Relaxed structures: Mn3Co3Ge2

In Mn3Co3Ge2, every Co atom was replaced by Ni or Ru. Each began in the structure of Mn3Co3Ge2, and the atoms and the lattice relaxed within its symmetry.

Mn3Co3Ge2 (Amm2), spin-polarized, relaxed in r2SCAN+rVV10 (VASP) (doubtful):
{"group": "Amm2", "cell": {"a": 4.31, "b": 5.311, "c": 8.957}, "sites": [["Co", "2a", 0, 0, 0.1703], ["Co", "4e", 0.5, 0.2382, 0.0759], ["Ge", "2a", 0, 0, 0.668], ["Ge", "2b", 0.5, 0, 0.3345], ["Mn", "2b", 0.5, 0, 0.8285], ["Mn", "4d", 0, 0.2495, 0.9234]]}

Mn3Ru3Ge2 (Amm2), spin-polarized, relaxed in r2SCAN+rVV10 (VASP) (doubtful):
{"group": "Amm2", "cell": {"a": 4.38, "b": 5.708, "c": 8.84}, "sites": [["Ge", "2a", 0, 0, 0.665], ["Ge", "2b", 0.5, 0, 0.3325], ["Mn", "2b", 0.5, 0, 0.8451], ["Mn", "4d", 0, 0.25, 0.4123], ["Ru", "2a", 0, 0, 0.1603], ["Ru", "4e", 0.5, 0.2421, 0.5863]]}

Mn3Ru3Ge2 (Amm2), held on the lattice of Mn3Co3Ge2, spin-polarized, relaxed in PBE (VASP):
{"group": "Amm2", "cell": {"a": 4.15, "b": 5.181, "c": 8.749}, "sites": [["Ge", "2a", 0, 0, 0.6686], ["Ge", "2b", 0.5, 0, 0.3338], ["Mn", "2b", 0.5, 0, 0.8346], ["Mn", "4d", 0, 0.2365, 0.9166], ["Ru", "2a", 0, 0, 0.1736], ["Ru", "4e", 0.5, 0.2452, 0.5781]]}
